Relaxed structures: TiTaW2Co12

In TiTaW2Co12, one W atom in 4 (site 1 of 2) was replaced by Zr or Hf. All runs used one cell of 32 atoms, in which the atoms and the lattice relaxed.

TiTaW2Co12 (Amm2), relaxed in r2SCAN:
{"group": "Amm2", "cell": {"a": 5.04, "b": 7.127, "c": 10.079}, "sites": [["Co", "2a", 0, 0, 0.2505], ["Co", "2a", 0, 0, 0.7493], ["Co", "2b", 0.5, 0, 0.5019], ["Co", "2b", 0.5, 0, 0.9982], ["Co", "8f", 0.2486, 0.2481, 0.8757], ["Co", "8f", 0.2488, 0.2455, 0.6244], ["Ta", "2b", 0.5, 0, 0.2499], ["Ti", "2a", 0, 0, 0.001], ["W", "2a", 0, 0, 0.4981], ["W", "2b", 0.5, 0, 0.7507]]}

TiTaW2Co12 (Amm2), relaxed in HSE06:
{"group": "Amm2", "cell": {"a": 5.017, "b": 7.095, "c": 10.031}, "sites": [["Co", "2a", 0, 0, 0.2505], ["Co", "2a", 0, 0, 0.7494], ["Co", "2b", 0.5, 0, 0.5023], ["Co", "2b", 0.5, 0, 0.9977], ["Co", "8f", 0.2484, 0.248, 0.8757], ["Co", "8f", 0.2487, 0.2454, 0.6243], ["Ta", "2b", 0.5, 0, 0.2495], ["Ti", "2a", 0, 0, 0.0014], ["W", "2a", 0, 0, 0.4977], ["W", "2b", 0.5, 0, 0.751]]}

Zr substituting for W (site 1 of 2) in TiTaW2Co12 (Amm2), 1 in 4, relaxed in r2SCAN:
{"group": "Imm2", "cell": {"a": 7.159, "b": 10.122, "c": 10.121}, "sites": [["Co", "2a", 0, 0, 0.2444], ["Co", "2a", 0, 0, 0.7559], ["Co", "2b", 0, 0.5, 0.2524], ["Co", "2b", 0, 0.5, 0.7482], ["Co", "4d", 0, 0.2486, 0.0016], ["Co", "4d", 0, 0.2557, 0.4981], ["Co", "8e", 0.2408, 0.3729, 0.1273], ["Co", "8e", 0.2458, 0.3762, 0.3761], ["Co", "8e", 0.2472, 0.3726, 0.8727], ["Co", "8e", 0.2483, 0.1238, 0.1237], ["Ta", "4d", 0, 0.2484, 0.7486], ["Ti", "2a", 0, 0, 0.9988], ["Ti", "2b", 0, 0.5, 0.9991], ["W", "2b", 0, 0.5, 0.5017], ["W", "4d", 0, 0.2482, 0.2512], ["Zr", "2a", 0, 0, 0.5012]]}

Zr substituting for W (site 1 of 2) in TiTaW2Co12 (Amm2), 1 in 4, relaxed in PBEsol:
{"group": "Imm2", "cell": {"a": 7.134, "b": 10.091, "c": 10.089}, "sites": [["Co", "2a", 0, 0, 0.2442], ["Co", "2a", 0, 0, 0.7555], ["Co", "2b", 0, 0.5, 0.2517], ["Co", "2b", 0, 0.5, 0.7477], ["Co", "4d", 0, 0.2486, 0.9984], ["Co", "4d", 0, 0.2555, 0.5019], ["Co", "8e", 0.2409, 0.373, 0.8729], ["Co", "8e", 0.2459, 0.3762, 0.6239], ["Co", "8e", 0.2472, 0.3727, 0.1271], ["Co", "8e", 0.2481, 0.1238, 0.8763], ["Ta", "4d", 0, 0.2485, 0.2515], ["Ti", "2a", 0, 0, 0.0011], ["Ti", "2b", 0, 0.5, 0.0008], ["W", "2b", 0, 0.5, 0.4983], ["W", "4d", 0, 0.2483, 0.7487], ["Zr", "2a", 0, 0, 0.4989]]}

Zr substituting for W (site 1 of 2) in TiTaW2Co12 (Amm2), 1 in 4, relaxed in HSE06:
{"group": "Imm2", "cell": {"a": 7.128, "b": 10.077, "c": 10.075}, "sites": [["Co", "2a", 0, 0, 0.2441], ["Co", "2a", 0, 0, 0.7557], ["Co", "2b", 0, 0.5, 0.2512], ["Co", "2b", 0, 0.5, 0.7483], ["Co", "4d", 0, 0.2491, 0.9983], ["Co", "4d", 0, 0.2559, 0.502], ["Co", "8e", 0.241, 0.3729, 0.8728], ["Co", "8e", 0.246, 0.3761, 0.624], ["Co", "8e", 0.2472, 0.3727, 0.1272], ["Co", "8e", 0.2483, 0.1239, 0.8762], ["Ta", "4d", 0, 0.2482, 0.2512], ["Ti", "2a", 0, 0, 0.0013], ["Ti", "2b", 0, 0.5, 0.001], ["W", "2b", 0, 0.5, 0.4983], ["W", "4d", 0, 0.248, 0.7489], ["Zr", "2a", 0, 0, 0.4988]]}

Hf substituting for W (site 1 of 2) in TiTaW2Co12 (Amm2), 1 in 4, relaxed in r2SCAN:
{"group": "Imm2", "cell": {"a": 7.156, "b": 10.115, "c": 10.114}, "sites": [["Co", "2a", 0, 0, 0.2446], ["Co", "2a", 0, 0, 0.755], ["Co", "2b", 0, 0.5, 0.2517], ["Co", "2b", 0, 0.5, 0.7478], ["Co", "4d", 0, 0.2487, 0.9984], ["Co", "4d", 0, 0.2552, 0.5019], ["Co", "8e", 0.2414, 0.3731, 0.873], ["Co", "8e", 0.2458, 0.3761, 0.624], ["Co", "8e", 0.2478, 0.3729, 0.127], ["Co", "8e", 0.2483, 0.1238, 0.8762], ["Hf", "2a", 0, 0, 0.4986], ["Ta", "4d", 0, 0.2486, 0.2512], ["Ti", "2a", 0, 0, 0.0011], ["Ti", "2b", 0, 0.5, 0.0009], ["W", "2b", 0, 0.5, 0.4983], ["W", "4d", 0, 0.2485, 0.7491]]}

Hf substituting for W (site 1 of 2) in TiTaW2Co12 (Amm2), 1 in 4, relaxed in PBEsol:
{"group": "Imm2", "cell": {"a": 7.132, "b": 10.085, "c": 10.085}, "sites": [["Co", "2a", 0, 0, 0.245], ["Co", "2a", 0, 0, 0.7554], ["Co", "2b", 0, 0.5, 0.2522], ["Co", "2b", 0, 0.5, 0.7484], ["Co", "4d", 0, 0.2487, 0.0016], ["Co", "4d", 0, 0.2551, 0.4981], ["Co", "8e", 0.2414, 0.3732, 0.1269], ["Co", "8e", 0.2459, 0.3762, 0.3761], ["Co", "8e", 0.2477, 0.3729, 0.873], ["Co", "8e", 0.2481, 0.1238, 0.1237], ["Hf", "2a", 0, 0, 0.5014], ["Ta", "4d", 0, 0.2487, 0.7487], ["Ti", "2a", 0, 0, 0.999], ["Ti", "2b", 0, 0.5, 0.9992], ["W", "2b", 0, 0.5, 0.5017], ["W", "4d", 0, 0.2486, 0.251]]}

Hf substituting for W (site 1 of 2) in TiTaW2Co12 (Amm2), 1 in 4, relaxed in HSE06:
{"group": "Imm2", "cell": {"a": 7.127, "b": 10.074, "c": 10.073}, "sites": [["Co", "2a", 0, 0, 0.2443], ["Co", "2a", 0, 0, 0.7554], ["Co", "2b", 0, 0.5, 0.2512], ["Co", "2b", 0, 0.5, 0.7484], ["Co", "4d", 0, 0.2491, 0.9983], ["Co", "4d", 0, 0.2556, 0.502], ["Co", "8e", 0.2412, 0.373, 0.8729], ["Co", "8e", 0.246, 0.3761, 0.624], ["Co", "8e", 0.2475, 0.3728, 0.1271], ["Co", "8e", 0.2483, 0.1239, 0.8761], ["Hf", "2a", 0, 0, 0.4986], ["Ta", "4d", 0, 0.2484, 0.2511], ["Ti", "2a", 0, 0, 0.0013], ["Ti", "2b", 0, 0.5, 0.0011], ["W", "2b", 0, 0.5, 0.4983], ["W", "4d", 0, 0.2482, 0.7491]]}
